Relaxed structures: Al2SiO5

One point defect at a time was put into Al2SiO5: O vacancy (next to 3 Al); Si-on-Al antisite (6-fold site). The perfect cell has 32 atoms. Its lattice was held, and the atoms relaxed.

A neutral O vacancy (next to 3 Al) in Al2SiO5 (Pnma), 32-atom cell, relaxed in r2SCAN (VASP):
31
Lattice="0 5.7681 0 0 0 7.4975 7.6706 0 0" pbc="T T T"
Al 0.035 0.01 0
Al 0.035 2.874 0
O 3.849 4.326 0.154
O 1.727 2.942 0.966
O 6.98 4.326 1.044
O 1.727 5.71 0.966
O 7.15 1.442 1.053
Si 2.608 4.326 1.134
Al 2.774 1.442 1.297
Si 6.426 4.326 2.583
Al 6.47 1.442 2.651
O 3.143 4.326 2.691
O 5.519 2.958 2.79
O 5.519 5.694 2.79
O 7.639 4.326 3.596
Al 3.826 2.895 3.744
Al 3.826 5.757 3.744
O 7.637 1.442 3.896
O 2.111 0.086 4.64
O 2.111 2.798 4.64
O 4.473 1.442 4.796
Al 1.177 4.326 4.804
O 4.337 4.326 4.816
Si 1.204 1.442 4.877
O 0.689 1.442 6.422
Si 5.045 1.442 6.367
O 0.547 4.326 6.432
Al 5.035 4.326 6.422
O 5.968 0.083 6.529
O 5.968 2.801 6.529
O 3.854 1.442 7.412

A neutral O vacancy (next to 3 Al) in Al2SiO5 (Pnma), 32-atom cell, relaxed in PBEsol (VASP):
31
Lattice="0 5.7898 0 0 0 7.5178 7.6935 0 0" pbc="T T T"
Al 0.039 0.011 -0.001
Al 0.039 2.884 -0.001
O 3.871 4.342 0.165
O 1.73 2.949 0.973
O 6.997 4.342 1.037
O 1.73 5.735 0.973
O 7.171 1.447 1.051
Si 2.614 4.342 1.139
Al 2.792 1.447 1.312
Si 6.438 4.342 2.585
Al 6.482 1.447 2.654
O 3.141 4.342 2.709
O 5.522 2.968 2.786
O 5.522 5.717 2.786
O 7.653 4.342 3.607
Al 3.836 2.906 3.757
Al 3.836 5.778 3.757
O 7.648 1.447 3.909
O 2.119 0.087 4.652
O 2.119 2.808 4.652
O 4.49 1.447 4.806
Al 1.18 4.342 4.812
O 4.35 4.342 4.829
Si 1.203 1.447 4.888
O 0.698 1.447 6.444
Si 5.067 1.447 6.386
Al 5.056 4.342 6.442
O 5.997 0.082 6.54
O 5.997 2.813 6.54
O 0.557 4.342 6.453
O 3.871 1.447 7.437

A neutral Si-on-Al antisite (6-fold site) in Al2SiO5 (Pnma), 32-atom cell, relaxed in r2SCAN (VASP):
32
Lattice="0 5.7681 0 0 0 7.4975 7.6706 0 0" pbc="T T T"
Si 0 0 0
Al 0 2.884 0
O 3.847 4.331 0.174
O 1.693 2.963 0.92
O 1.668 5.688 0.916
O 7.178 1.364 1.039
O 7.004 4.379 1.026
Al 2.655 1.443 1.076
Si 2.607 4.324 1.153
Si 6.446 4.328 2.599
O 3.302 1.442 2.692
Al 6.479 1.438 2.676
O 3.11 4.326 2.71
O 5.535 2.964 2.766
O 5.532 5.686 2.784
O 0.013 4.338 3.582
Al 3.835 0 3.749
Al 3.835 2.884 3.749
O 7.657 1.43 3.916
O 2.138 0.082 4.714
O 2.136 2.804 4.732
O 4.561 1.442 4.788
Al 1.192 4.33 4.821
O 4.369 4.326 4.805
Si 1.224 1.441 4.898
Si 5.064 1.444 6.345
Al 5.016 4.325 6.422
O 0.667 1.389 6.471
O 0.493 4.404 6.458
O 6.003 0.08 6.581
O 5.977 2.805 6.577
O 3.823 1.437 7.324

A neutral Si-on-Al antisite (6-fold site) in Al2SiO5 (Pnma), 32-atom cell, relaxed in PBEsol (VASP):
32
Lattice="0 5.7898 0 0 0 7.5178 7.6935 0 0" pbc="T T T"
Si 0 0 0
Al 0 2.895 0
O 3.865 4.349 0.186
O 1.691 2.973 0.928
O 1.662 5.71 0.922
O 7.197 1.369 1.042
O 7.017 4.399 1.019
Al 2.661 1.448 1.074
Si 2.61 4.341 1.16
Si 6.461 4.344 2.603
O 3.306 1.447 2.702
Al 6.494 1.443 2.688
O 3.103 4.343 2.731
O 5.541 2.975 2.76
O 5.539 5.708 2.783
O 0.015 4.353 3.585
Al 3.847 0 3.759
Al 3.847 2.895 3.759
O 7.678 1.437 3.933
O 2.155 0.082 4.735
O 4.59 1.447 4.787
O 2.152 2.815 4.757
Al 1.2 4.346 4.83
O 4.387 4.342 4.816
Si 1.233 1.446 4.915
Si 5.083 1.449 6.358
Al 5.033 4.342 6.443
O 0.676 1.391 6.499
O 0.497 4.421 6.476
O 6.031 0.08 6.596
O 6.003 2.816 6.59
O 3.829 1.441 7.331
